Relaxed structures: NbIr5

In NbIr5, a fraction x of the Nb atoms was replaced by Zr. Every composition used one cell of 12 atoms with 2 of these sites, and the atoms and the lattice relaxed.

NbIr5 (P2/m), relaxed in r2SCAN (our DFT code):
{"group": "P2/m", "cell": {"a": 3.885, "b": 3.891, "c": 6.133, "beta": 108.46}, "sites": [["Ir", "1e", 0.5, 0.5, 0], ["Ir", "2m", 0.3379, 0, 0.6748], ["Ir", "2n", 0.1685, 0.5, 0.3368], ["Nb", "1a", 0, 0, 0]]}

NbIr5 (P2/m), relaxed in PBEsol (our DFT code):
{"group": "P2/m", "cell": {"a": 3.868, "b": 3.87, "c": 6.11, "beta": 108.45}, "sites": [["Ir", "1e", 0.5, 0.5, 0], ["Ir", "2m", 0.3373, 0, 0.6739], ["Ir", "2n", 0.1682, 0.5, 0.3363], ["Nb", "1a", 0, 0, 0]]}

NbIr5 (P2/m), relaxed in BEEF-vdW (VASP):
{"group": "P2/m", "cell": {"a": 3.92, "b": 3.925, "c": 6.188, "beta": 108.46}, "sites": [["Ir", "1e", 0.5, 0.5, 0], ["Ir", "2m", 0.338, 0, 0.6753], ["Ir", "2n", 0.1681, 0.5, 0.3359], ["Nb", "1a", 0, 0, 0]]}

NbIr5 (P2/m), relaxed in r2SCAN+rVV10 (our DFT code):
{"group": "P2/m", "cell": {"a": 3.875, "b": 3.879, "c": 6.116, "beta": 108.47}, "sites": [["Ir", "1e", 0.5, 0.5, 0], ["Ir", "2m", 0.3376, 0, 0.6745], ["Ir", "2n", 0.1686, 0.5, 0.3368], ["Nb", "1a", 0, 0, 0]]}

NbIr5 (P2/m), relaxed in HSE06 (our DFT code):
{"group": "P2/m", "cell": {"a": 3.867, "b": 3.877, "c": 6.097, "beta": 108.48}, "sites": [["Ir", "1e", 0.5, 0.5, 0], ["Ir", "2m", 0.3385, 0, 0.6762], ["Ir", "2n", 0.1685, 0.5, 0.337], ["Nb", "1a", 0, 0, 0]]}

NbIr5 (P2/m), relaxed in BLYP (SIESTA):
{"group": "P2/m", "cell": {"a": 3.971, "b": 3.98, "c": 6.265, "beta": 108.47}, "sites": [["Ir", "1e", 0.5, 0.5, 0], ["Ir", "2m", 0.3391, 0, 0.6776], ["Ir", "2n", 0.168, 0.5, 0.3356], ["Nb", "1a", 0, 0, 0]]}

ZrNbIr10 (C2/m), relaxed in PBEsol (our DFT code):
{"group": "C2/m", "cell": {"a": 7.767, "b": 7.757, "c": 6.158, "beta": 108.39}, "sites": [["Ir", "4e", 0.25, 0.25, 0], ["Ir", "4i", 0.1648, 0.5, 0.6717], ["Ir", "4i", 0.1701, 0, 0.6685], ["Ir", "8j", 0.0851, 0.2526, 0.3406], ["Nb", "2b", 0, 0.5, 0], ["Zr", "2a", 0, 0, 0]]}

ZrNbIr10 (C2/m), relaxed in BEEF-vdW (VASP):
{"group": "C2/m", "cell": {"a": 7.875, "b": 7.867, "c": 6.24, "beta": 108.4}, "sites": [["Ir", "4e", 0.25, 0.25, 0], ["Ir", "4i", 0.165, 0.5, 0.6734], ["Ir", "4i", 0.1706, 0, 0.6697], ["Ir", "8j", 0.0851, 0.2528, 0.3405], ["Nb", "2b", 0, 0.5, 0], ["Zr", "2a", 0, 0, 0]]}

ZrNbIr10 (C2/m), relaxed in r2SCAN+rVV10 (our DFT code):
{"group": "C2/m", "cell": {"a": 7.782, "b": 7.775, "c": 6.167, "beta": 108.4}, "sites": [["Ir", "4e", 0.25, 0.25, 0], ["Ir", "4i", 0.1648, 0.5, 0.6729], ["Ir", "4i", 0.1705, 0, 0.6689], ["Ir", "8j", 0.0853, 0.2528, 0.3414], ["Nb", "2b", 0, 0.5, 0], ["Zr", "2a", 0, 0, 0]]}

ZrNbIr10 (C2/m), relaxed in HSE06 (our DFT code):
{"group": "C2/m", "cell": {"a": 7.77, "b": 7.776, "c": 6.146, "beta": 108.45}, "sites": [["Ir", "4e", 0.25, 0.25, 0], ["Ir", "4i", 0.1649, 0.5, 0.6752], ["Ir", "4i", 0.1713, 0, 0.6705], ["Ir", "8j", 0.0854, 0.253, 0.3418], ["Nb", "2b", 0, 0.5, 0], ["Zr", "2a", 0, 0, 0]]}

ZrNbIr10 (C2/m), relaxed in BLYP (SIESTA):
{"group": "C2/m", "cell": {"a": 7.978, "b": 7.974, "c": 6.32, "beta": 108.41}, "sites": [["Ir", "4e", 0.25, 0.25, 0], ["Ir", "4i", 0.1652, 0.5, 0.6758], ["Ir", "4i", 0.1715, 0, 0.6717], ["Ir", "8j", 0.0851, 0.253, 0.3408], ["Nb", "2b", 0, 0.5, 0], ["Zr", "2a", 0, 0, 0]]}

ZrIr5 (P2/m), relaxed in r2SCAN (our DFT code):
{"group": "P2/m", "cell": {"a": 3.914, "b": 3.905, "c": 6.248, "beta": 108.24}, "sites": [["Ir", "1e", 0.5, 0.5, 0], ["Ir", "2m", 0.3328, 0, 0.6653], ["Ir", "2n", 0.1726, 0.5, 0.345], ["Zr", "1a", 0, 0, 0]]}

ZrIr5 (P2/m), relaxed in PBEsol (our DFT code):
{"group": "P2/m", "cell": {"a": 3.895, "b": 3.884, "c": 6.216, "beta": 108.25}, "sites": [["Ir", "1e", 0.5, 0.5, 0], ["Ir", "2m", 0.3323, 0, 0.6646], ["Ir", "2n", 0.172, 0.5, 0.3438], ["Zr", "1a", 0, 0, 0]]}
